Computed properties of ScPtGa (P-6m2)

The starting structure is a calculated one from the Open Quantum Materials Database.

r2SCAN: meta-GGA DFT (our DFT code), gave the structure
HSE06: hybrid DFT (our DFT code), relaxed for itself

Computing times, on virtual CPUs of a shared AMD EPYC server
Method | k-points | One run
r2SCAN (our DFT code) | 10×10×12 | 33 s on 1 CPU
r2SCAN (VASP) | 10×10×12 | not given
mBEEF (VASP) | 10×10×12 | not given
LAK (VASP) | 10×10×12 | not given
HSE06 (our DFT code) | 8×8×10 | 56 s on 2 CPUs
HSEsol+SOC (our DFT code) | 8×8×10 | 3.2 min on 8 CPUs
One run is the wall time to compute the 3-atom cell from scratch, at fixed geometry with those k-points, plus any analysis of its bands, orbitals and charges, which differs between methods.

The plasma energy is the unscreened one, from the bands' slopes on the Fermi surface, which was sampled on a fine grid of its own, and not on the k-mesh. It is not the plasmon's energy, which is shifted by transitions between bands. Among metals that have been measured, Drude fits to optical data mostly come within 10% of such values for simple and noble metals. They are up to about 40% lower for transition metals and their compounds, and lower still for strongly correlated ones. The mean over directions is a root mean square. Spin-orbit coupling can matter with Pt: in tests on metals with 5d elements, it lowered the plasma energy by 5% typically and 17% at most. The product ρλ of resistivity and mean free path follows from the Fermi surface alone, which was sampled on a fine grid of its own, and not on the k-mesh. It assumes one mean free path λ for all electrons, and gives neither ρ nor λ by itself. The smaller it is, the less resistivity a thin film's or wire's surfaces add. As a guide to real films it is rough: among metals that have been measured, fits to resistivity against thickness match it for some, and are larger for most, at times tenfold. The mean over directions is a harmonic one, and can be far from the value in any one direction: here the values in the basal plane and along c differ by a factor of up to 1.6. Spin-orbit coupling can matter with Pt: in tests on W and Pt, it raised ρλ by 10 to 25%. HSE06 tends to make a metal's bands too wide and its moments too large, so a GGA is often nearer to measurement.

data_ScPtGa
_symmetry_space_group_name_H-M 'P-6m2'
_symmetry_Int_Tables_number 187
_cell_length_a 4.343
_cell_length_b 4.343
_cell_length_c 3.186
_cell_angle_alpha 90
_cell_angle_beta 90
_cell_angle_gamma 120
loop_
_atom_site_label
_atom_site_fract_x
_atom_site_fract_y
_atom_site_fract_z
Sc1 0 0 0
Ga1 0.6667 0.3333 0.5
Pt1 0.3333 0.6667 0.5

Method | Formation energy (eV/atom) | Volume per atom (Å³) | Drude plasma energy (mean over directions), in eV | Resistivity times mean free path, ρλ (mean over directions), in 10⁻¹⁶ Ω m²
r2SCAN | −1.074 | 17.35 | 4.48 | 13.4
HSE06 | −1.130 | 17.39 | n/a | n/a

It has no band gap in r2SCAN, and the states at the Fermi level are mainly Sc d and Pt d. It has none in HSE06 or HSEsol+SOC either.

A sample of this composition has been made, with a cell that fits Pnma (Heletta et al., 2019).

At 0 K, PBEsol in our DFT code finds no imaginary vibration in a supercell of 192 atoms, though the machine-learned potential PET-MAD-S 1.6 finds it unstable, with imaginary vibration in a supercell of 48 atoms (down to 48i cm⁻¹).